Crystal record: Nb3CN2 (P21)

The starting structure is that of NbN (P6_3/mmc), with 1/3 of the N replaced by C in one ordered arrangement.

We optimised the atoms and lattice with plane-wave r2SCAN in our DFT code, keeping the symmetry. We then ran the hybrid HSE06 (our DFT code) on the result. For comparison we relaxed it with PBEsol (our DFT code) and the machine-learned potential MACE-MPA-0.

Computing times, on virtual CPUs of a shared AMD EPYC server
Method | k-points | One run
r2SCAN (our DFT code) | 11×6×4 | 1.9 min on 1 CPU
r2SCAN (VASP) | 11×6×4 | not given
PBEsol (our DFT code) | 11×6×4 | 81 s on 1 CPU
TASK (VASP) | 11×6×4 | not given
r2SCAN+D3(BJ) (our DFT code) | 11×6×4 | 77 s on 1 CPU
HSE06 (our DFT code) | 10×6×4 | 92 s on 6 CPUs
MACE-MPA-0 | n/a | under 1 s on 1 CPU
One run is the wall time to compute the 12-atom cell from scratch, at fixed geometry with those k-points, plus any analysis of its bands, orbitals and charges, which differs between methods.

To within 0.02 Å, the relaxed crystal has the higher symmetry Cmc21. In a test of crystals so near a higher symmetry, about one in twenty had stopped over 1 meV per atom short of its minimum. The formation energy's elemental references include diamond-cubic C. HSE06 tends to make a metal's bands too wide and its moments too large, so a GGA is often nearer to measurement. The density of states is a broadened average over interpolated bands, and can be 20% or more from the value at the Fermi level itself.

Property | r2SCAN | HSE06 | PBEsol | MACE-MPA-0
Formation energy (eV/atom) | −1.088 | n/a | −1.081 | −0.854
Volume per atom (Å³) | 10.82 | n/a | 10.60 | 10.98
Bulk modulus (GPa) | n/a | n/a | 331 | 333
Density of states within 0.4 eV of E_F (states/eV per atom) | 0.34 | 0.28 | 0.34 | n/a
Shear modulus (GPa) | n/a | n/a | 191 | 152
Debye temperature from elasticity (K) | n/a | n/a | 721 | 652

It has no band gap in r2SCAN, and the states at the Fermi level are mainly Nb d. It has none in HSE06 either.

At 0 K, PBEsol finds no imaginary vibration at the zone centre.

{"space_group": "P21 (No. 4)", "abc_angstrom": [3.014, 5.504, 7.968], "angles": [90, 100.88, 90], "sites": [["C", "2a", 0.1657, 0.9998, 0.3315], ["N", "2a", 0.1655, 0.4991, 0.331], ["N", "2a", 0.5, 0.0011, 0.0001], ["Nb", "2a", 0.3883, 0.256, 0.7777], ["Nb", "2a", 0.0552, 0.2488, 0.1115], ["Nb", "2a", 0.7211, 0.2451, 0.4432]]}